Relaxed structures: SnCSi6

One point defect at a time was put into SnCSi6: Si vacancy (next to 3 Si and 1 Sn); C vacancy; Sn vacancy. The perfect cell has 32 atoms. Its lattice was held, and the atoms relaxed.

A neutral Si vacancy (next to 3 Si and 1 Sn) in SnCSi6 (R3m), 32-atom cell, relaxed in PBE (GPAW):
31
Lattice="-7.5292 4.347 -3.1153 -7.5292 -4.347 3.1153 0 8.6939 3.1153" pbc="T T T"
C -7.534 4.35 -3.003
Si -5.888 3.4 -2.269
Si -3.786 0.071 -0.041
Si -1.954 3.243 -0.041
Si -9.123 3.32 -0.047
Si -7.436 6.241 -0.047
C -7.494 -0.064 0.139
C -3.692 6.522 0.139
C -11.356 6.556 0.096
Si -9.206 -0.996 0.729
Si -5.812 -0.955 0.737
Si -1.685 -0.904 0.717
Si -7.309 1.839 0.708
Si -0.06 1.912 0.717
Si -5.247 5.41 0.708
Si -2.079 5.511 0.737
Si -9.63 5.56 0.651
Si -3.74 8.471 0.729
Sn -4.505 2.601 0.818
Si -12.957 5.562 0.751
Si -11.295 8.44 0.751
Sn -11.197 2.165 0.957
Sn -7.474 8.614 0.957
Si -9.526 5.5 3.011
Si -5.75 -1.027 3.096
Si -7.512 1.989 3.064
Si -13.038 5.537 3.115
Si -5.479 5.511 3.064
Si -1.985 5.493 3.096
Si -11.314 8.523 3.115
Sn -7.519 4.341 4.041

A neutral C vacancy in SnCSi6 (R3m), 32-atom cell, relaxed in PBE (GPAW):
{"group": "R3m", "cell": {"a": 15.058, "c": 9.346}, "sites": [["C", "9b", 0.1678, 0.3357, 0.3239], ["Si", "9b", 0.0796, 0.1592, 0.673], ["Si", "9b", 0.0913, 0.1826, 0.9207], ["Si", "9b", 0.1367, 0.0684, 0.343], ["Si", "9b", 0.183, 0.0915, 0.5932], ["Si", "18c", 0.015, 0.2687, 0.0161], ["Si", "18c", 0.0242, 0.2525, 0.2665], ["Sn", "3a", 0, 0, 0.0525], ["Sn", "9b", 0.1688, 0.3377, 0.5683]]}

A neutral Sn vacancy in SnCSi6 (R3m), 32-atom cell, relaxed in PBE (GPAW):
{"group": "R3m", "cell": {"a": 15.058, "c": 9.346}, "sites": [["C", "3a", 0, 0, 0.9575], ["C", "9b", 0.1667, 0.3334, 0.3185], ["Si", "9b", 0.0728, 0.1457, 0.923], ["Si", "9b", 0.0788, 0.1575, 0.6728], ["Si", "9b", 0.1428, 0.0714, 0.342], ["Si", "9b", 0.1831, 0.0916, 0.5902], ["Si", "18c", 0.0154, 0.2585, 0.0057], ["Si", "18c", 0.0199, 0.2516, 0.2578], ["Sn", "9b", 0.1671, 0.3343, 0.5637]]}
